Crystal record: Mg2Sc6O (Fm-3m)

The starting structure is a calculated one from the Alexandria database (agm005776675).

Structure relaxed by r2SCAN in our DFT code. Relaxed separately: the hybrid HSE06 (our DFT code) and PBEsol (our DFT code).

Computing times, on virtual CPUs of a shared AMD EPYC server
Method | k-points | One run
r2SCAN (our DFT code) | 6×6×6 | 29 s on 1 CPU
PBEsol (our DFT code) | 6×6×6 | 14 s on 1 CPU
r2SCAN+rVV10 (VASP) | 6×6×6 | not given
mBEEF (VASP) | 6×6×6 | not given
HSE06 (our DFT code) | 6×6×6 | 40 s on 6 CPUs
HISS (our DFT code) | 6×6×6 | 44 s on 6 CPUs
One run is the wall time to compute the 9-atom cell from scratch, at fixed geometry with those k-points, plus any analysis of its bands, orbitals and charges, which differs between methods.

The resistivity is only the part that phonons cause in a perfect, ordered crystal, by the Boltzmann equation with harmonic phonons and no thermal expansion. In tests, half of 74 compounds measured 1.1 to 2 times r2SCAN's value, or 1.2 to 2.1 times PBEsol's, in part from their defects. A quarter measured more, carbides often several times as much, and a few about a third less than was computed. Oxides are less sure: in IrO₂, both functionals give only about a quarter of a clean crystal's value. HSE06 tends to make a metal's bands too wide and its moments too large, so a GGA is often nearer to measurement. The density of states is a broadened average over interpolated bands, and can be 20% or more from the value at the Fermi level itself.

The crystal is cubic (Fm-3m). Its primitive cell in extended XYZ format, in Å:
9
Lattice="0 4.5483 4.5483 4.5483 0 4.5483 4.5483 4.5483 0" pbc="T T T"
O 0 0 0
Mg 2.274 2.274 2.274
Mg 6.822 6.822 6.822
Sc 2.228 4.548 4.548
Sc 6.868 4.548 4.548
Sc 4.548 2.228 4.548
Sc 4.548 6.868 4.548
Sc 4.548 4.548 2.228
Sc 4.548 4.548 6.868

Property | r2SCAN | HSE06 | PBEsol
Formation energy (eV/atom) | −0.717 | −0.667 | −0.685
Volume per atom (Å³) | 20.91 | 20.96 | 20.27
Resistivity from phonons at 300 K (mean over directions), in μΩ cm | 69.8 | n/a | 65.5
Bulk modulus (GPa) | n/a | 65 | 66
Density of states at E_F (states/eV per atom) | 0.94 | 0.70 | 1.07
Shear modulus (GPa) | n/a | 46 | 43

It has no band gap in r2SCAN, and the states at the Fermi level are mainly Sc d. It has none in HSE06 or HISS either.

At 0 K, r2SCAN finds no imaginary vibration in a supercell of 72 atoms.